Hexagonal Ta4WN5 from first principles

This crystal was modelled from Ta4NbN5 (P-6m2; itself made from TaN by substitution) by replacing Nb by W.

How was it computed?
We optimised the atoms and lattice with plane-wave r2SCAN in VASP, keeping the symmetry. For comparison we relaxed it with the machine-learned potential PET-OMat-S.

Computing times, on virtual CPUs of a shared server
Method | k-points | One run
r2SCAN (VASP) | 14×14×3 | not given
r2SCAN (GPAW) | 14×14×3 | 3.6 min on 8 CPUs
rSCAN (VASP) | 14×14×3 | not given
PET-OMat-S | n/a | under 1 s on 1 CPU
One run is the wall time to compute the 10-atom cell from scratch, at fixed geometry with those k-points, plus any analysis of its bands, orbitals and charges, which differs between methods.

The density of states is a broadened average over interpolated bands, and can be 20% or more from the value at the Fermi level itself.

Where are the atoms?
Hexagonal, P-6m2 (No. 187), with a = 2.933 Å, c = 14.370 Å
N 2i (2/3, 1/3, 0.2983), 2i (2/3, 1/3, 0.0972), 1f (2/3, 1/3, 1/2)
W 1a (0, 0, 0)
Ta 2g (0, 0, 0.1984), 2g (0, 0, 0.3994)

What does the calculation predict?
Property | Method and value
Formation energy (eV/atom) | r2SCAN gives −1.102, PET-OMat-S gives −0.994
Volume per atom (Å³) | r2SCAN gives 10.70, PET-OMat-S gives 10.85
Bulk modulus (GPa) | PET-OMat-S gives 343
Density of states at E_F (states/eV per atom) | r2SCAN gives 0.22

It has no band gap in r2SCAN, and the states at the Fermi level are mainly Ta d and W d.

What is known of its stability?
At 0 K, PET-OMat-S finds no imaginary vibration in a supercell of 40 atoms.